Zr2N2BrI (Pmm2)

This crystal was built from Hf2N2BrI (Pmm2) by replacing Hf by Zr.

VASP relaxed the cell in rev-vdW-DF2, with PBE PAW potentials (N, Br, Zr_sv, I), a 520 eV cutoff, Gaussian smearing of 0.02 eV. A copy was also relaxed with the hybrid HSE06+D3(BJ) (VASP), the machine-learned potential PET-OMAD-S+D3(BJ) and r2SCAN+D3(BJ) (VASP).

Computing times, on virtual CPUs of a shared Intel Xeon server
Method | k-points | One run
rev-vdW-DF2 (VASP) | 7×6×3 | 94 s on 1 CPU
r2SCAN+D3(BJ) (VASP) | 7×6×3 | 2.9 min on 1 CPU
MN12-L (VASP) | 7×6×3 | 11 min on 2 CPUs
B1WC (VASP) | 4×4×2 | 4.7 min on 8 CPUs
HSE06+D3(BJ) (VASP) | 5×4×2 | 6 min on 16 CPUs
PET-OMAD-S+D3(BJ) | n/a | under 1 s on 1 CPU
One run is the wall time to compute the 6-atom cell from scratch, at fixed geometry with those k-points, plus any analysis of its bands, orbitals and charges, which differs between methods. Semilocal runs correct the energies, forces and stresses of HSE06+D3(BJ) (VASP) for a coarse k-mesh, and a single run's time leaves them out.

Spin-orbit coupling is left out of the properties listed below, though the crystal holds I. The formation energy's elemental references include the Br2 molecule and the I2 molecule. HSE06+D3(BJ) (VASP): In tests on layered crystals, this functional made a layer's own lattice about 1% too small, and put the layers about 3% too close. The HSE06+D3(BJ) k-mesh is coarse, which can put its gap about 0.1 eV off.

Property | rev-vdW-DF2 | HSE06+D3(BJ) | PET-OMAD-S+D3(BJ) | r2SCAN+D3(BJ)
Band gap (eV) | 1.36 | 2.36 | n/a | 1.80
Formation energy (eV/atom) | −1.765 | −1.854 | −1.768 | −1.916
Volume per atom (Å³) | 22.95 | 21.86 | 21.26 | 22.88
Bulk modulus (GPa) | 39 | n/a | 49 | 42
Harmonic-mean electron mass (m_e) | 0.442 | n/a | n/a | 0.472
Shear modulus (GPa) | 27 | n/a | 32 | 29
Highest TO phonon at Γ (cm⁻¹) | 633 | n/a | 646 | 648

In rev-vdW-DF2 the gap is direct; the valence edge is mainly I p; the conduction edge is mainly Zr d.

At 0 K, rev-vdW-DF2 finds no imaginary vibration at the zone centre.

Orthorhombic, Pmm2 (No. 25), with a = 3.681 Å, b = 4.116 Å, c = 9.088 Å
N 1b (0, 1/2, 0.066), 1c (1/2, 0, 0.124)
Br 1c (1/2, 0, 0.770)
I 1b (0, 1/2, 0.444)
Zr 1a (0, 0, 0.999), 1d (1/2, 1/2, 0.190)